Relaxed structures: SiS2

In SiS2, one S atom in 24 (site 2 of 2) was replaced by Te, I or Bi. All runs used one cell of 36 atoms, in which the atoms and the lattice relaxed.

SiS2 (P21/c), relaxed in r2SCAN+D4:
{"group": "P2_1/c", "cell": {"a": 6.231, "b": 7.827, "c": 5.849, "beta": 103.92}, "sites": [["S", "4e", 0.2271, 0.6062, 0.512], ["S", "4e", 0.251, 0.1422, 0.489], ["Si", "4e", 0.1217, 0.1352, 0.1161]]}

Te substituting for S (site 2 of 2) in SiS2 (P21/c), 1 in 24, relaxed in r2SCAN+D3(BJ):
36
Lattice="7.707 -0.0396 -5.7703 1.4411 -7.8405 -5.7668 -4.8859 7.8131 -5.6903" pbc="T T T"
Si 4.095 2.848 -13.582
Si 2.209 -1.074 -12.123
S 1.385 0.808 -11.526
S 1.238 -2.826 -11.412
S 4.315 2.836 -11.448
S 1.2 5.007 -11.355
S 4.175 -0.838 -11.319
Si -2.787 0.972 -10.938
Si 3.361 1.062 -10.758
Si 1.569 -2.905 -9.302
Si 7.793 -2.91 -9.318
Si 1.507 4.994 -9.234
S 3.772 -6.76 -8.749
S 0.778 -4.8 -8.722
S 7.001 -4.789 -8.688
S 3.577 -3.127 -8.625
S 6.747 -1.196 -8.612
S 3.663 1.117 -8.646
S 0.714 3.103 -8.638
S 0.603 -1.175 -8.529
Te -2.364 0.877 -8.508
S -2.812 4.755 -8.491
S 3.503 4.773 -8.503
S 0.497 6.714 -8.482
Si 2.785 -5.017 -8.03
Si 2.708 2.873 -7.923
Si 7.083 -1.12 -6.502
Si 0.871 -1.113 -6.405
S 3.073 -5.076 -5.919
S 6.336 0.786 -5.902
S 0.064 0.776 -5.805
S 3.014 2.786 -5.809
S -3.473 6.922 -5.83
S -0.139 -2.84 -5.677
S 2.866 -0.869 -5.688
Si 2.059 1.023 -5.097

Te substituting for S (site 2 of 2) in SiS2 (P21/c), 1 in 24, relaxed in rVV10:
36
Lattice="7.7163 -0.0462 -5.8595 1.4773 -7.8832 -5.8185 -4.8485 7.8634 -5.7118" pbc="T T T"
Si 4.166 2.864 -13.694
Si 2.25 -1.08 -12.252
S 1.426 0.823 -11.631
S 1.266 -2.857 -11.54
S 4.388 2.872 -11.533
S 1.221 5.019 -11.485
S 4.239 -0.85 -11.426
Si -2.707 0.988 -10.994
Si 3.425 1.074 -10.843
Si 7.804 -2.934 -9.458
Si 1.603 -2.924 -9.404
Si 1.531 5.025 -9.339
S 3.858 -6.809 -8.805
S 0.818 -4.843 -8.803
S 7.011 -4.83 -8.799
S 6.744 -1.194 -8.753
S 3.635 -3.132 -8.711
S 3.731 1.113 -8.706
S 0.744 3.11 -8.717
S 0.625 -1.168 -8.629
S 3.551 4.817 -8.586
S 0.5 6.765 -8.585
Te -2.291 0.86 -8.531
S -2.749 4.797 -8.545
Si 2.85 -5.044 -8.088
Si 2.762 2.892 -7.981
Si 7.076 -1.132 -6.617
Si 0.895 -1.122 -6.477
S 3.131 -5.086 -5.952
S 6.328 0.795 -5.997
S -3.427 6.961 -5.864
S -0.135 -2.871 -5.754
S 0.089 0.788 -5.848
S 3.073 2.818 -5.842
S 2.912 -0.886 -5.741
Si 2.109 1.029 -5.125

Te substituting for S (site 2 of 2) in SiS2 (P21/c), 1 in 24, relaxed in r2SCAN+D4:
36
Lattice="7.7449 -0.0395 -5.7697 1.44 -7.8723 -5.7766 -4.9226 7.8426 -5.707" pbc="T T T"
Si 4.098 2.856 -13.607
Si 2.21 -1.078 -12.136
S 1.383 0.806 -11.546
S 4.315 2.838 -11.472
S 1.237 -2.828 -11.422
S 1.199 5.035 -11.363
S 4.175 -0.836 -11.333
Si -2.821 0.971 -10.969
Si 3.36 1.067 -10.779
Si 1.569 -2.916 -9.31
Si 7.832 -2.924 -9.317
Si 1.507 5.015 -9.241
S 3.771 -6.781 -8.772
S 0.777 -4.814 -8.739
S 7.041 -4.806 -8.696
S 3.659 1.128 -8.666
S 0.711 3.122 -8.652
S 3.577 -3.145 -8.636
S 6.782 -1.212 -8.607
S 0.6 -1.188 -8.534
Te -2.393 0.886 -8.538
S -2.848 4.767 -8.508
S 3.503 4.785 -8.513
S 0.499 6.735 -8.486
Si 2.785 -5.038 -8.049
Si 2.705 2.884 -7.939
Si 7.122 -1.125 -6.498
Si 0.871 -1.119 -6.409
S 3.076 -5.107 -5.938
S 6.377 0.784 -5.904
S 0.061 0.772 -5.818
S 3.012 2.789 -5.825
S -3.507 6.95 -5.847
S -0.139 -2.845 -5.678
S 2.865 -0.868 -5.694
Si 2.056 1.026 -5.111

I substituting for S (site 2 of 2) in SiS2 (P21/c), 1 in 24, spin-polarized, relaxed in r2SCAN+D3(BJ):
36
Lattice="7.5955 -0.0147 -5.6499 1.2458 -7.8269 -5.8439 -5.0317 7.7416 -5.8889" pbc="T T T"
S 1.68 -1.037 -14.366
Si 1.915 -1.027 -12.227
S 1.107 0.851 -11.593
S 0.907 -2.76 -11.525
S 4.063 2.845 -11.483
S 3.883 -0.831 -11.419
S 0.856 4.926 -11.381
Si 3.086 1.062 -10.822
Si 1.322 -2.908 -9.428
Si 1.319 5 -9.29
S 0.521 -4.806 -8.89
S 3.335 -3.157 -8.792
S 3.411 1.093 -8.719
S -2.953 4.688 -8.712
S 6.99 -4.909 -8.596
S 0.399 -1.194 -8.561
I -2.301 0.926 -8.625
S 0.507 3.146 -8.614
S 3.331 4.741 -8.601
S 6.554 -1.326 -8.541
Si 2.524 -5.038 -8.167
Si 2.515 2.869 -7.965
Si -3.702 2.851 -7.949
Si 0.74 -1.162 -6.444
Si 6.81 -1.13 -6.425
S 2.764 -5.094 -6.073
S 5.921 0.765 -6.088
S 2.857 2.767 -5.862
S -3.864 6.934 -5.908
S 2.747 -0.909 -5.769
S -0.065 0.716 -5.806
S -0.219 -2.92 -5.712
Si 1.517 -6.718 -5.382
Si 1.946 0.976 -5.142
Si 0.078 -2.966 -3.593
S 2.261 1.035 -3.035

I substituting for S (site 2 of 2) in SiS2 (P21/c), 1 in 24, spin-polarized, relaxed in rVV10:
36
Lattice="7.6253 -0.0215 -5.7738 1.3197 -7.847 -5.8887 -4.9689 7.7919 -5.8979" pbc="T T T"
S 1.77 -1.021 -14.532
Si 1.996 -1.028 -12.366
S 0.97 -2.781 -11.66
S 1.19 0.874 -11.713
S 4.183 2.883 -11.58
S 3.986 -0.841 -11.536
S 0.946 4.948 -11.537
Si 3.191 1.076 -10.92
Si 1.398 -2.914 -9.538
Si 1.381 5.029 -9.415
S 0.627 -4.84 -8.965
S 3.674 -6.804 -8.937
S 3.443 -3.126 -8.901
S 3.521 1.091 -8.794
S 7.012 -4.925 -8.725
S 6.591 -1.301 -8.711
S 0.45 -1.184 -8.661
S 0.574 3.148 -8.728
S -2.856 4.732 -8.744
S 3.414 4.788 -8.692
I -2.224 0.904 -8.619
Si 2.663 -5.032 -8.231
Si 2.603 2.888 -8.041
Si -3.625 2.89 -7.945
Si 6.849 -1.128 -6.565
Si 0.791 -1.169 -6.516
S 5.947 0.783 -6.196
S 2.908 -5.058 -6.116
S 2.94 2.802 -5.911
S -3.763 6.992 -5.94
S -0.196 -2.946 -5.783
S 2.822 -0.926 -5.825
S -0.011 0.729 -5.848
Si 1.63 -6.702 -5.411
Si 2.027 0.985 -5.178
Si 0.088 -2.965 -3.636

I substituting for S (site 2 of 2) in SiS2 (P21/c), 1 in 24, spin-polarized, relaxed in r2SCAN+D4:
36
Lattice="7.6371 -0.0117 -5.6473 1.2378 -7.8599 -5.8569 -5.0727 7.7673 -5.9084" pbc="T T T"
S 1.673 -1.047 -14.382
Si 1.91 -1.03 -12.242
S 1.102 0.851 -11.614
S 0.902 -2.761 -11.536
S 4.059 2.849 -11.508
S 3.879 -0.827 -11.437
S 0.845 4.953 -11.388
Si 3.082 1.067 -10.844
Si 1.316 -2.918 -9.439
Si 1.314 5.021 -9.297
S 0.513 -4.82 -8.913
S 3.329 -3.177 -8.805
I -2.327 0.934 -8.655
S 3.404 1.104 -8.74
S -2.992 4.698 -8.731
S 7.039 -4.93 -8.606
S 0.391 -1.207 -8.567
S 0.498 3.165 -8.625
S 3.327 4.754 -8.614
S 6.587 -1.347 -8.536
Si 2.516 -5.061 -8.191
Si -3.736 2.852 -7.978
Si 2.509 2.879 -7.982
Si 0.74 -1.168 -6.45
Si 6.845 -1.136 -6.421
S 2.754 -5.13 -6.096
S 5.962 0.766 -6.098
S 2.855 2.77 -5.879
S -3.911 6.955 -5.927
S 2.748 -0.905 -5.78
S -0.068 0.711 -5.818
S -0.215 -2.929 -5.714
Si 1.505 -6.752 -5.403
Si 1.943 0.98 -5.157
Si 0.079 -2.983 -3.594
S 2.261 1.046 -3.05

Bi substituting for S (site 2 of 2) in SiS2 (P21/c), 1 in 24, spin-polarized, relaxed in r2SCAN+D3(BJ):
36
Lattice="7.6881 -0.1109 -5.784 1.4786 -7.8645 -5.8182 -4.9551 7.8284 -5.7165" pbc="T T T"
S 1.977 -1.115 -14.32
Si 4.01 2.76 -13.617
Si 2.184 -1.091 -12.179
S 1.315 0.763 -11.572
S 1.24 -2.86 -11.485
S 4.169 2.878 -11.459
S 4.15 -0.8 -11.383
S 1.086 4.972 -11.384
Si -2.813 0.944 -11.012
Si 3.282 1.08 -10.79
Si 1.59 -2.962 -9.374
Si 7.776 -3.014 -9.35
Si 1.433 4.984 -9.276
S 3.798 -6.823 -8.834
S 0.809 -4.86 -8.805
S 6.968 -4.867 -8.695
S 3.604 -3.177 -8.726
S 6.72 -1.293 -8.662
S 3.565 1.086 -8.676
S 0.625 -1.242 -8.569
S 0.626 3.104 -8.641
S -2.875 4.737 -8.559
Bi -2.268 0.744 -8.458
S 3.427 4.741 -8.541
Si 2.823 -5.071 -8.115
Si 2.63 2.846 -7.943
Si 7.058 -1.194 -6.552
Si 0.884 -1.177 -6.438
S 3.115 -5.12 -6.014
S 6.317 0.705 -5.946
S -3.553 6.907 -5.912
S 0.061 0.714 -5.847
S 2.971 2.762 -5.839
S -0.134 -2.89 -5.704
S 2.873 -0.906 -5.719
Si 2.053 0.98 -5.126

Bi substituting for S (site 2 of 2) in SiS2 (P21/c), 1 in 24, spin-polarized, relaxed in rVV10:
36
Lattice="7.6448 -0.121 -5.8559 1.4898 -7.9386 -5.8769 -4.9148 7.9055 -5.7589" pbc="T T T"
S 1.968 -1.113 -14.478
Si 4.033 2.777 -13.74
Si 2.177 -1.103 -12.31
S 1.307 0.774 -11.685
S 1.224 -2.899 -11.617
S 4.191 2.917 -11.553
S 4.167 -0.813 -11.493
S 1.066 5.003 -11.514
Si -2.754 0.958 -11.096
Si 3.297 1.096 -10.883
Si 7.732 -3.053 -9.47
Si 1.584 -2.997 -9.482
Si 1.417 5.031 -9.381
S 3.827 -6.9 -8.905
S 0.802 -4.916 -8.893
S 6.922 -4.923 -8.789
S 3.623 -3.207 -8.825
S 6.666 -1.305 -8.785
S 0.623 -1.244 -8.669
S 3.581 1.085 -8.745
S 0.606 3.13 -8.72
S -2.81 4.788 -8.635
S 3.435 4.789 -8.628
Bi -2.223 0.706 -8.504
Si 2.842 -5.12 -8.185
Si 2.638 2.871 -8.009
Si 7.004 -1.213 -6.649
Si 0.887 -1.195 -6.511
S 3.136 -5.153 -6.061
S 6.257 0.706 -6.029
S -3.499 6.976 -5.972
S 0.055 0.716 -5.897
S 2.99 2.799 -5.881
S -0.139 -2.934 -5.779
S 2.897 -0.918 -5.775
Si 2.071 0.989 -5.162

Bi substituting for S (site 2 of 2) in SiS2 (P21/c), 1 in 24, spin-polarized, relaxed in r2SCAN+D4:
36
Lattice="7.7211 -0.1153 -5.7796 1.4767 -7.9032 -5.8301 -5.0032 7.8673 -5.7426" pbc="T T T"
S 1.966 -1.13 -14.336
Si 3.996 2.771 -13.648
Si 2.173 -1.097 -12.195
S 1.3 0.759 -11.597
S 1.228 -2.866 -11.497
S 4.155 2.881 -11.488
S 4.137 -0.799 -11.398
S 1.07 5.004 -11.394
Si -2.861 0.948 -11.061
Si 3.267 1.084 -10.815
Si 1.583 -2.978 -9.386
Si 7.806 -3.034 -9.345
Si 1.421 5.008 -9.285
S 3.793 -6.849 -8.864
S 0.803 -4.88 -8.826
S 7.001 -4.893 -8.696
S 3.599 -3.2 -8.744
S 6.746 -1.318 -8.654
S 3.549 1.099 -8.7
S 0.612 3.127 -8.655
S 0.618 -1.261 -8.574
S -2.926 4.758 -8.583
S 3.417 4.756 -8.555
Bi -2.305 0.766 -8.505
Si 2.819 -5.097 -8.141
Si 2.617 2.86 -7.964
Si 7.09 -1.206 -6.544
Si 0.881 -1.186 -6.443
S 3.116 -5.157 -6.04
S 0.054 0.706 -5.86
S 6.351 0.698 -5.947
S 2.962 2.766 -5.86
S -3.599 6.946 -5.943
S -0.134 -2.9 -5.704
S 2.871 -0.905 -5.729
Si 2.047 0.983 -5.145
